Relaxed structures: ZrNiGeSi

In ZrNiGeSi, every Ni atom was replaced by Co, Pd or Pt. Each began in the structure of ZrNiGeSi, and the atoms and the lattice relaxed within its symmetry.

ZrPdGeSi (Pm), held on the lattice of ZrNiGeSi, relaxed in PBEsol (VASP):
{"group": "Pm", "cell": {"a": 6.085, "b": 2.975, "c": 6.804, "beta": 90.32}, "sites": [["Ge", "1a", 0.6777, 0, 0.0689], ["Ge", "1b", 0.825, 0.5, 0.5134], ["Pd", "1b", 0.0042, 0.5, 0.1829], ["Pd", "1b", 0.4788, 0.5, 0.3195], ["Si", "1a", 0.1741, 0, 0.4289], ["Si", "1b", 0.3287, 0.5, 0.9863], ["Zr", "1a", 0.0117, 0, 0.8062], ["Zr", "1a", 0.4998, 0, 0.6939]]}
